Relaxed structures: WS2

In a sheet of WS2, a fraction x of the W atoms was replaced by Ta. Every composition used one cell of 9 atoms with 3 of these sites, and the atoms and the in-plane lattice relaxed.

A sheet of TaW2S6, relaxed in PBEsol (VASP):
9
Lattice="4.8153 2.7801 0 -4.8153 2.7801 0 0 0 16.1442" pbc="T T F"
S -3.18 1.836 6.521
S 3.18 1.836 6.521
S 0 1.888 6.521
Ta 0 0 8.072
W -1.605 2.78 8.072
W 1.605 2.78 8.072
S -3.18 1.836 9.623
S 3.18 1.836 9.623
S 0 1.888 9.623

A sheet of TaW2S6, relaxed in r2SCAN (GPAW):
9
Lattice="4.8708 2.8122 0 -4.8708 2.8122 0 0 0 16.1442" pbc="T T F"
S -3.217 1.857 6.53
S 0 1.909 6.53
S 3.217 1.857 6.53
Ta 0 0 8.072
W -1.624 2.812 8.072
W 1.624 2.812 8.072
S -3.217 1.857 9.614
S 0 1.909 9.614
S 3.217 1.857 9.614

A sheet of Ta2WS6, relaxed in PBEsol (VASP):
9
Lattice="4.8825 2.8189 0 -4.8825 2.8189 0 0 0 16.1529" pbc="T T F"
S 0.03 1.897 6.523
S 3.225 1.897 6.523
S 1.628 4.663 6.523
Ta 0 0 8.076
Ta -1.628 2.819 8.076
W 1.628 2.819 8.076
S 0.03 1.897 9.63
S 3.225 1.897 9.63
S 1.628 4.663 9.63

A sheet of Ta2WS6, relaxed in r2SCAN (GPAW):
9
Lattice="4.9417 2.8531 0 -4.9417 2.8531 0 0 0 16.1529" pbc="T T F"
S 0.031 1.92 6.532
S 3.264 1.92 6.532
S 1.647 4.72 6.532
Ta 0 0 8.076
Ta -1.647 2.853 8.076
W 1.647 2.853 8.076
S 0.031 1.92 9.621
S 3.264 1.92 9.621
S 1.647 4.72 9.621
